Relaxed structures: Ga4BAs3Sb2

One point defect at a time was put into Ga4BAs3Sb2: B-on-Ga antisite (site 1 of 4); As vacancy (site 1 of 3); H interstitial. The perfect cell has 40 atoms. Its lattice was held, and the atoms relaxed.

Ga4BAs3Sb2 (R3m), relaxed in PBEsol:
{"group": "R3m", "cell": {"a": 4.002, "c": 49.34}, "sites": [["As", "3a", 0, 0, 0.2499], ["As", "3a", 0, 0, 0.6494], ["As", "3a", 0, 0, 0.8503], ["B", "3a", 0, 0, 0.4002], ["Ga", "3a", 0, 0, 0.2003], ["Ga", "3a", 0, 0, 0.5998], ["Ga", "3a", 0, 0, 0.8011], ["Ga", "3a", 0, 0, 0.9995], ["Sb", "3a", 0, 0, 0.0531], ["Sb", "3a", 0, 0, 0.4463]]}

A neutral B-on-Ga antisite (site 1 of 4) in Ga4BAs3Sb2 (R3m), 40-atom cell, relaxed in r2SCAN:
{"group": "R3m", "cell": {"a": 8.029, "c": 49.452}, "sites": [["As", "3a", 0, 0, 0.151], ["As", "3a", 0, 0, 0.3511], ["As", "3a", 0, 0, 0.7468], ["As", "9b", 0.0013, 0.5007, 0.7503], ["As", "9b", 0.168, 0.336, 0.4825], ["As", "9b", 0.1824, 0.3648, 0.6819], ["B", "3a", 0, 0, 0.0003], ["B", "3a", 0, 0, 0.5993], ["B", "9b", 0.003, 0.5015, 0.601], ["Ga", "3a", 0, 0, 0.2008], ["Ga", "3a", 0, 0, 0.4008], ["Ga", "3a", 0, 0, 0.7975], ["Ga", "9b", 0.0012, 0.5006, 0.0009], ["Ga", "9b", 0.0017, 0.5008, 0.8001], ["Ga", "9b", 0.1678, 0.3357, 0.532], ["Ga", "9b", 0.1705, 0.3409, 0.732], ["Sb", "3a", 0, 0, 0.5528], ["Sb", "3a", 0, 0, 0.9515], ["Sb", "9b", 0.0041, 0.5021, 0.5545], ["Sb", "9b", 0.1667, 0.3334, 0.2808]]}

A neutral B-on-Ga antisite (site 1 of 4) in Ga4BAs3Sb2 (R3m), 40-atom cell, relaxed in PBEsol:
{"group": "R3m", "cell": {"a": 8.005, "c": 49.34}, "sites": [["As", "3a", 0, 0, 0.2537], ["As", "3a", 0, 0, 0.6491], ["As", "3a", 0, 0, 0.8487], ["As", "9b", 0.0029, 0.5015, 0.8509], ["As", "9b", 0.034, 0.517, 0.6519], ["As", "9b", 0.1675, 0.335, 0.5832], ["B", "3a", 0, 0, 0.4004], ["B", "3a", 0, 0, 0.9997], ["B", "9b", 0.1683, 0.3366, 0.7319], ["Ga", "3a", 0, 0, 0.2029], ["Ga", "3a", 0, 0, 0.5993], ["Ga", "3a", 0, 0, 0.799], ["Ga", "9b", 0.0025, 0.5012, 0.8014], ["Ga", "9b", 0.0081, 0.5041, 0.6018], ["Ga", "9b", 0.1667, 0.3334, 0.3322], ["Ga", "9b", 0.1677, 0.3354, 0.5334], ["Sb", "3a", 0, 0, 0.0483], ["Sb", "3a", 0, 0, 0.4468], ["Sb", "9b", 0, 0.5, 0.0525], ["Sb", "9b", 0.1691, 0.3382, 0.7782]]}

A neutral As vacancy (site 1 of 3) in Ga4BAs3Sb2 (R3m), 40-atom cell, spin-polarized, relaxed in r2SCAN:
{"group": "R3m", "cell": {"a": 8.029, "c": 49.452}, "sites": [["As", "3a", 0, 0, 0.3521], ["As", "3a", 0, 0, 0.7512], ["As", "9b", 0, 0.5, 0.7523], ["As", "9b", 0.1679, 0.3359, 0.6852], ["As", "9b", 0.168, 0.336, 0.4855], ["B", "3a", 0, 0, 0.6005], ["B", "9b", 0.1693, 0.3386, 0.9326], ["Ga", "3a", 0, 0, 0.0002], ["Ga", "3a", 0, 0, 0.148], ["Ga", "3a", 0, 0, 0.4017], ["Ga", "3a", 0, 0, 0.8008], ["Ga", "9b", 0.1671, 0.3341, 0.3355], ["Ga", "9b", 0.1674, 0.3348, 0.735], ["Ga", "9b", 0.1709, 0.3417, 0.1356], ["Ga", "9b", 0.1731, 0.3462, 0.5351], ["Sb", "3a", 0, 0, 0.5544], ["Sb", "3a", 0, 0, 0.9457], ["Sb", "9b", 0.0005, 0.5003, 0.9484], ["Sb", "9b", 0.1918, 0.3837, 0.8865]]}

A neutral As vacancy (site 1 of 3) in Ga4BAs3Sb2 (R3m), 40-atom cell, spin-polarized, relaxed in PBEsol:
{"group": "R3m", "cell": {"a": 8.005, "c": 49.34}, "sites": [["As", "3a", 0, 0, 0.2491], ["As", "3a", 0, 0, 0.6477], ["As", "9b", 0.0031, 0.5016, 0.8478], ["As", "9b", 0.0033, 0.5016, 0.6484], ["As", "9b", 0.1674, 0.3348, 0.5807], ["B", "3a", 0, 0, 0.3996], ["B", "9b", 0.0063, 0.5031, 0.401], ["Ga", "3a", 0, 0, 0.0005], ["Ga", "3a", 0, 0, 0.1994], ["Ga", "3a", 0, 0, 0.5978], ["Ga", "3a", 0, 0, 0.8475], ["Ga", "9b", 0.0001, 0.5001, 0.9981], ["Ga", "9b", 0.0023, 0.5011, 0.5985], ["Ga", "9b", 0.0042, 0.5021, 0.1972], ["Ga", "9b", 0.0158, 0.5079, 0.7982], ["Sb", "3a", 0, 0, 0.0552], ["Sb", "3a", 0, 0, 0.4456], ["Sb", "9b", 0.0568, 0.5284, 0.4472], ["Sb", "9b", 0.1671, 0.3342, 0.3854]]}

A neutral H interstitial in Ga4BAs3Sb2 (R3m), 40-atom cell, spin-polarized, relaxed in r2SCAN:
41
Lattice="8.0288 0 0 4.0144 -6.9532 0 0 -4.6354 -16.4841" pbc="T T T"
Ga 4.031 -11.57 -16.469
Ga 2.032 -8.108 -16.469
Ga 6.036 -8.104 -16.473
Ga 3.979 -4.656 -16.346
As 4.037 -9.258 -15.637
As 8.043 -9.261 -15.642
As 1.971 -5.815 -15.563
As 6.037 -5.787 -15.642
Ga 4.041 -9.256 -13.187
Ga 8.044 -9.266 -13.183
Ga 6.033 -5.784 -13.183
Ga 1.988 -5.806 -13.129
As 6.037 -10.425 -12.361
As 10.064 -10.414 -12.382
As 4.027 -6.943 -12.361
As 8.016 -6.961 -12.334
Ga 4.044 -6.936 -9.912
Ga 8.046 -6.944 -9.89
Ga 2.036 -3.46 -9.912
Ga 6.067 -3.45 -9.935
As 6.042 -8.101 -9.084
As 10.066 -8.093 -9.092
As 4.067 -4.605 -9.136
As 8.06 -4.62 -9.092
Ga 6.022 -8.109 -6.661
Ga 10.062 -8.071 -6.657
Ga 4.108 -4.581 -6.72
Ga 8.082 -4.634 -6.657
Sb 10.149 -5.731 -5.671
Sb 6.07 -5.788 -5.617
Sb 4.04 -2.278 -5.617
Sb 8.038 -2.313 -5.617
B 10.331 -5.624 -3.431
B 5.986 -5.785 -3.34
B 4.005 -2.354 -3.34
B 8.078 -2.289 -3.342
H 9.354 -6.186 -2.993
Sb 4.067 -6.902 -2.65
Sb 2.078 -3.456 -2.65
Sb 6.058 -3.456 -2.642
Sb 7.52 -7.247 -2.424
